Relaxed structures: Y2NiGe

Films of Y2NiGe with (010) faces were cut to different thicknesses. Each has the bulk's composition, and bare surfaces. Indices refer to the conventional cell of the ordered crystal (P21/m). The in-plane lattice was held at the bulk's, and all atoms relaxed.

Y2NiGe (P21/m), relaxed in PBEsol:
{"group": "P2_1/m", "cell": {"a": 5.734, "b": 4.087, "c": 7.656, "beta": 110.38}, "sites": [["Ge", "2e", 0.3387, 0.25, 0.2091], ["Ni", "2e", 0.3742, 0.25, 0.717], ["Y", "2e", 0.2199, 0.75, 0.4444], ["Y", "2e", 0.2235, 0.75, 0.912]]}

Y2NiGe (P21/m), relaxed in r2SCAN+rVV10:
{"group": "P2_1/m", "cell": {"a": 5.78, "b": 4.116, "c": 7.703, "beta": 110.18}, "sites": [["Ge", "2e", 0.3396, 0.25, 0.2091], ["Ni", "2e", 0.371, 0.25, 0.7171], ["Y", "2e", 0.2212, 0.75, 0.4455], ["Y", "2e", 0.2236, 0.75, 0.9121]]}

The (010) surface of Y2NiGe (P21/m), 4.1 Å film, relaxed in r2SCAN:
8
Lattice="7.7319 0.0137 0 -2.0073 5.4444 0 0 0 15.0437" pbc="T T F"
Ge 4.809 3.604 6.483
Y 2.929 1.223 6.591
Y 6.672 1.221 6.57
Ni 0.894 3.649 6.829
Ni 4.83 1.809 8.215
Y -0.948 4.237 8.474
Y 2.795 4.235 8.453
Ge 0.915 1.854 8.56

The (010) surface of Y2NiGe (P21/m), 4.1 Å film, relaxed in PBEsol:
8
Lattice="7.6556 -0.0002 0 -1.9972 5.3754 0 0 0 15.0437" pbc="T T F"
Ge 4.712 3.574 6.449
Y 2.885 1.172 6.577
Y 6.625 1.227 6.571
Ni 0.907 3.519 6.832
Ni 4.751 1.856 8.211
Y -0.966 4.149 8.472
Y 2.774 4.203 8.467
Ge 0.947 1.801 8.595

The (010) surface of Y2NiGe (P21/m), 4.1 Å film, relaxed in r2SCAN+rVV10:
8
Lattice="7.7017 0.0107 0 -2.0015 5.4222 0 0 0 15.0437" pbc="T T F"
Ge 4.784 3.593 6.473
Y 2.913 1.212 6.583
Y 6.651 1.221 6.562
Ni 0.893 3.615 6.831
Ni 4.807 1.818 8.213
Y -0.951 4.212 8.482
Y 2.788 4.22 8.461
Ge 0.916 1.84 8.57

The (010) surface of Y2NiGe (P21/m), 6.1 Å film, relaxed in r2SCAN:
12
Lattice="7.7319 0.0137 0 -2.0073 5.4444 0 0 0 17.0874" pbc="T T F"
Ge 4.804 3.56 6.437
Y 6.623 1.245 6.537
Y 2.952 1.302 6.564
Ni 0.936 3.439 6.755
Ge 0.908 1.776 8.544
Ni 4.826 1.915 8.544
Y -0.951 4.215 8.544
Y 2.802 4.288 8.544
Ni 0.936 3.439 10.332
Y 2.952 1.302 10.524
Y 6.623 1.245 10.55
Ge 4.804 3.56 10.651

The (010) surface of Y2NiGe (P21/m), 6.1 Å film, relaxed in PBEsol:
12
Lattice="7.6556 -0.0002 0 -1.9972 5.3754 0 0 0 17.0874" pbc="T T F"
Ge 4.74 3.516 6.45
Y 6.561 1.219 6.551
Y 2.913 1.253 6.57
Ni 0.934 3.388 6.758
Ge 0.903 1.749 8.544
Ni 4.761 1.895 8.544
Y -0.948 4.166 8.544
Y 2.77 4.239 8.544
Ni 0.934 3.388 10.33
Y 6.561 1.219 10.536
Y 2.913 1.253 10.518
Ge 4.74 3.516 10.637

The (010) surface of Y2NiGe (P21/m), 6.1 Å film, relaxed in r2SCAN+rVV10:
12
Lattice="7.7017 0.0107 0 -2.0015 5.4222 0 0 0 17.0874" pbc="T T F"
Ge 4.781 3.55 6.436
Y 6.6 1.238 6.532
Y 2.937 1.286 6.559
Ni 0.933 3.424 6.756
Ge 0.906 1.768 8.544
Ni 4.805 1.907 8.544
Y -0.95 4.198 8.544
Y 2.792 4.272 8.544
Ni 0.933 3.424 10.332
Y 2.937 1.286 10.528
Y 6.6 1.238 10.555
Ge 4.781 3.55 10.651

The (010) surface of Y2NiGe (P21/m), 8.2 Å film, relaxed in r2SCAN:
16
Lattice="7.7319 0.0137 0 -2.0073 5.4444 0 0 0 19.1311" pbc="T T F"
Ge 4.81 3.672 6.446
Y 6.622 1.304 6.603
Y 2.973 1.384 6.567
Ni 0.919 3.546 6.733
Ni 4.797 1.992 8.466
Y -0.912 4.268 8.529
Y 2.762 4.318 8.525
Ge 0.943 1.898 8.593
Ge 4.781 3.56 10.538
Y 2.963 1.14 10.606
Y 6.637 1.19 10.602
Ni 0.927 3.466 10.665
Ni 4.805 1.912 12.398
Y -0.898 4.154 12.528
Y 2.752 4.074 12.564
Ge 0.915 1.786 12.685

The (010) surface of Y2NiGe (P21/m), 8.2 Å film, relaxed in PBEsol:
16
Lattice="7.6556 -0.0002 0 -1.9972 5.3754 0 0 0 19.1311" pbc="T T F"
Ge 4.748 3.626 6.473
Y 2.927 1.342 6.581
Y 6.567 1.28 6.63
Ni 0.91 3.472 6.745
Ni 4.731 1.966 8.474
Y -0.906 4.215 8.544
Y 2.726 4.27 8.528
Ge 0.942 1.866 8.62
Ge 4.717 3.509 10.511
Y 2.932 1.105 10.603
Y 6.565 1.16 10.587
Ni 0.927 3.41 10.657
Ni 4.749 1.903 12.386
Y -0.909 4.095 12.502
Y 2.731 4.033 12.55
Ge 0.911 1.749 12.658

The (010) surface of Y2NiGe (P21/m), 8.2 Å film, relaxed in r2SCAN+rVV10:
16
Lattice="7.7017 0.0107 0 -2.0015 5.4222 0 0 0 19.1311" pbc="T T F"
Ge 4.789 3.66 6.449
Y 6.6 1.298 6.6
Y 2.957 1.372 6.563
Ni 0.914 3.528 6.736
Ni 4.775 1.982 8.469
Y -0.91 4.251 8.533
Y 2.75 4.302 8.527
Ge 0.941 1.887 8.597
Ge 4.759 3.546 10.534
Y 2.95 1.131 10.604
Y 6.61 1.182 10.598
Ni 0.925 3.45 10.662
Ni 4.786 1.905 12.395
Y -0.9 4.135 12.531
Y 2.743 4.061 12.568
Ge 0.911 1.773 12.682
